NaAlSn2O6 (R3)

This crystal was modelled from NaAlPb2O6 (R3) by replacing Pb by Sn.

Method
Our DFT code relaxed the cell in HSE06, with our DFT code's soft PAW datasets, plane waves to 420 eV, Gaussian smearing of 0.02 eV. A copy was also relaxed with r2SCAN (our DFT code), the machine-learned potential MACE-MPA-0 and SCAN (VASP).

Computing times, on virtual CPUs of a shared AMD EPYC server
Method | k-points | One run
HSE06 (our DFT code) | 6×6×6 | 78 s on 2 CPUs
r2SCAN (our DFT code) | 6×6×6 | 38 s on 1 CPU
SCAN (VASP) | 6×6×6 | not given
MACE-MPA-0 | n/a | under 1 s on 1 CPU
One run is the wall time to compute the 10-atom cell from scratch, at fixed geometry with those k-points, plus any analysis of its bands, orbitals and charges, which differs between methods.

Properties
Property | HSE06 | r2SCAN | MACE-MPA-0 | SCAN
Band gap (eV) | 3.78 | 2.72 | n/a | 2.65
Formation energy (eV/atom) | −2.011 | −2.187 | −2.119 | −2.233
Volume per atom (Å³) | 11.13 | 11.16 | 11.59 | 11.13
Bulk modulus (GPa) | n/a | n/a | 145 | n/a
Harmonic-mean electron mass (m_e) | n/a | 0.305 | n/a | 0.304
Harmonic-mean hole mass (m_e) | n/a | 3.14 | n/a | 3.17
Shear modulus (GPa) | n/a | n/a | 81 | n/a

In HSE06 the gap is indirect.

Stability
At 0 K, HSE06 finds no imaginary vibration at the zone centre.

Structure
The crystal is trigonal (R3). Its primitive cell in extended XYZ format, in Å:
10
Lattice="2.6135 1.5089 4.7023 -2.6135 1.5089 4.7023 0 -3.0178 4.7023" pbc="T T T"
O -0.893 -1.453 7.707
O -0.812 1.5 7.707
O 1.705 -0.047 7.707
O 0.87 -1.158 5.526
O -1.438 -0.175 5.526
O 0.568 1.332 5.526
Na 0 0 0.103
Al 0 0 6.811
Sn 0 0 11.148
Sn 0 0 3.987

Na has 6 O at 2.18 to 2.49 Å; Al has 6 O at 1.93 to 1.94 Å; Sn has 6 O at 2.00 to 2.13 Å.